Relaxed structures: PbLi2Sn

Shear strain was applied to PbLi2Sn between [110] and [001]. The strain is the decrease of the right angle between them, in hundredths of a radian. Only the atoms relaxed in the strained cells.

PbLi2Sn (Fm-3m), +1.5% shear strain between [110] and [001], relaxed in PBE (VASP):
{"group": "C2/m", "cell": {"a": 8.538, "b": 4.964, "c": 4.964, "beta": 124.69}, "sites": [["Li", "4i", 0.25, 0.5, 0.2492], ["Pb", "2d", 0, 0.5, 0.5], ["Sn", "2a", 0, 0, 0]]}

PbLi2Sn (Fm-3m), +3% shear strain between [110] and [001], relaxed in PBE (VASP):
{"group": "C2/m", "cell": {"a": 8.477, "b": 4.964, "c": 4.965, "beta": 124.11}, "sites": [["Li", "4i", 0.2498, 0.5, 0.2482], ["Pb", "2d", 0, 0.5, 0.5], ["Sn", "2a", 0, 0, 0]]}

PbLi2Sn (Fm-3m), +4.5% shear strain between [110] and [001], relaxed in PBE (VASP):
{"group": "C2/m", "cell": {"a": 8.416, "b": 4.964, "c": 4.966, "beta": 123.54}, "sites": [["Li", "4i", 0.2496, 0.5, 0.247], ["Pb", "2d", 0, 0.5, 0.5], ["Sn", "2a", 0, 0, 0]]}
